Orthorhombic ZrMoIr2Si2 from first principles

The starting structure is that of TaIrSi (Pnma), with Ta replaced by equal parts of Zr and Mo in one ordered arrangement.

Method
Structure relaxed by PBEsol in the program VASP. Also run on that structure: r2SCAN+rVV10 (VASP). Relaxed separately: the machine-learned potential MACE-MPA-0.

Computing times, on virtual CPUs of a shared server
Method | k-points | One run
PBEsol (VASP) | 8×4×5 | 4.9 min on 1 CPU
r2SCAN+rVV10 (VASP) | 8×4×5 | 5.7 min on 4 CPUs
MACE-MPA-0 | n/a | under 1 s on 1 CPU
One run is the wall time to compute the 12-atom cell from scratch, at fixed geometry with those k-points, plus any analysis of its bands, orbitals and charges, which differs between methods.

The density of states is a broadened average over interpolated bands, and can be 20% or more from the value at the Fermi level itself.

Properties
Property | PBEsol | MACE-MPA-0 | r2SCAN+rVV10
Formation energy (eV/atom) | −0.892 | −0.851 | n/a
Volume per atom (Å³) | 14.85 | 15.12 | n/a
Bulk modulus (GPa) | 250 | 238 | n/a
Density of states within 0.4 eV of E_F (states/eV per atom) | 0.50 | n/a | 0.43
Shear modulus (GPa) | 116 | 105 | n/a
Debye temperature from elasticity (K) | 426 | 407 | n/a
Highest phonon at Γ (cm⁻¹) | 453 | 398 | n/a

It has no band gap in PBEsol, and the states at the Fermi level are mainly Mo d and Ir d.

Stability
At 0 K, PBEsol finds no imaginary vibration at the zone centre.

Structure
The crystal is orthorhombic (Pmc21). Its primitive cell in extended XYZ format, in Å:
12
Lattice="3.8487 0 0 0 7.2472 0 0 0 6.3871" pbc="T T T"
Si 1.924 4.472 4.931
Si 1.924 2.775 1.737
Si 0 6.252 1.487
Si 0 0.995 4.681
Zr 1.924 0.562 0.157
Zr 1.924 6.685 3.351
Mo 0 4.14 3.033
Mo 0 3.108 6.227
Ir 1.924 4.976 0.919
Ir 1.924 2.272 4.113
Ir 0 1.372 2.246
Ir 0 5.876 5.44